Relaxed structures: Ag3AsSe3

Biaxial strain was applied to Ag3AsSe3 in the (0001) plane. Positive strain is tensile. The atoms and the rest of the lattice relaxed, so that the only stress is the imposed one.

Ag3AsSe3 (R3c), +0.5% biaxial strain in the (0001) plane, relaxed in PBEsol (VASP):
{"group": "R3c", "cell": {"a": 11.395, "c": 8.328}, "sites": [["Ag", "18b", 0.0662, 0.369, 0.9613], ["As", "6a", 0, 0, 0.4695], ["Se", "18b", 0.0898, 0.2126, 0.621]]}

Ag3AsSe3 (R3c), +1% biaxial strain in the (0001) plane, relaxed in PBEsol (VASP):
{"group": "R3c", "cell": {"a": 11.451, "c": 8.27}, "sites": [["Ag", "18b", 0.0644, 0.3683, 0.9618], ["As", "6a", 0, 0, 0.4687], ["Se", "18b", 0.09, 0.2121, 0.6207]]}

Ag3AsSe3 (R3c), +1.5% biaxial strain in the (0001) plane, other dimensions held, relaxed in PBEsol (VASP):
{"group": "R3c", "cell": {"a": 11.508, "c": 8.391}, "sites": [["Ag", "18b", 0.0606, 0.363, 0.957], ["As", "6a", 0, 0, 0.4762], ["Se", "18b", 0.0935, 0.2129, 0.623]]}
